Relaxed structures: Cu2GeSe3

Films of Cu2GeSe3 with (010) faces were cut to different thicknesses. Each has the bulk's composition, and bare surfaces. Indices refer to the conventional cell of the ordered crystal (Cc). The in-plane lattice was held at the bulk's, and all atoms relaxed.

The (010) surface of Cu2GeSe3 (Cc), 5.9 Å film, relaxed in PBEsol (GPAW):
12
Lattice="6.804 -0.0002 0 -2.2323 6.3797 0 0 0 16.9168" pbc="T T F"
Se 2.163 6.052 6.249
Se -0.114 2.895 6.262
Cu 6.253 0.774 7.232
Ge 1.776 3.938 7.232
Cu 3.568 0.226 8.449
Se 3.449 2.726 8.454
Cu -0.95 3.416 8.468
Se -1.069 5.916 8.463
Ge 6.294 0.748 9.685
Cu 1.735 3.964 9.685
Se -0.123 2.863 10.668
Se 2.172 6.085 10.654

The (010) surface of Cu2GeSe3 (Cc), 11.8 Å film, relaxed in PBEsol (GPAW):
24
Lattice="6.804 -0.0002 0 -2.2323 6.3797 0 0 0 22.7996" pbc="T T F"
Se -0.178 2.758 6.254
Se 1.972 6.032 6.385
Cu 6.169 0.641 7.145
Ge 1.653 3.862 7.238
Cu -0.968 3.708 8.285
Cu 3.34 0.573 8.413
Se 3.458 2.934 8.444
Se -1.148 6.087 8.473
Cu 2.083 3.566 10.297
Ge -0.029 0.528 10.414
Se -0.214 2.914 10.44
Se 2.211 6.002 10.351
Ge 3.373 0.528 12.386
Se 3.188 2.914 12.36
Se -1.191 6.002 12.448
Cu 5.485 3.565 12.503
Se 2.254 6.087 14.327
Cu -0.062 0.573 14.387
Se 0.056 2.934 14.355
Cu 2.434 3.708 14.514
Ge 5.055 3.862 15.561
Cu 2.767 0.641 15.655
Se -1.43 6.032 16.415
Se 3.224 2.758 16.545

The (010) surface of Cu2GeSe3 (Cc), 17.6 Å film, relaxed in PBEsol (GPAW):
36
Lattice="6.804 -0.0002 0 -2.2323 6.3797 0 0 0 28.6824" pbc="T T F"
Se -0.166 2.744 6.237
Se 1.948 6.05 6.413
Cu 6.161 0.64 7.154
Ge 1.632 3.874 7.259
Cu -0.971 3.723 8.246
Cu 3.327 0.594 8.445
Se 3.461 2.951 8.437
Se -1.157 6.093 8.487
Cu 2.082 3.58 10.277
Ge -0.066 0.522 10.42
Se -0.207 2.911 10.397
Se 2.165 6.021 10.4
Se 3.184 2.948 12.343
Ge 3.314 0.564 12.43
Cu 5.474 3.598 12.379
Se -1.242 6.003 12.466
Se -0.122 2.888 14.311
Cu 2.11 3.704 14.326
Cu -0.176 0.515 14.357
Se 2.164 6.077 14.372
Se 3.276 2.813 16.216
Cu 3.188 0.408 16.303
Ge -1.204 3.753 16.253
Se -1.335 6.138 16.339
Se -0.121 2.831 18.282
Ge 2.22 3.712 18.262
Se 2.079 6.101 18.285
Cu 6.6 0.39 18.405
Se 3.361 2.903 20.195
Cu -1.191 3.784 20.237
Se -1.057 6.141 20.245
Cu 3.547 0.533 20.436
Ge 6.151 0.684 21.424
Cu 1.643 3.83 21.528
Se -0.338 2.86 22.269
Se 2.12 5.934 22.445
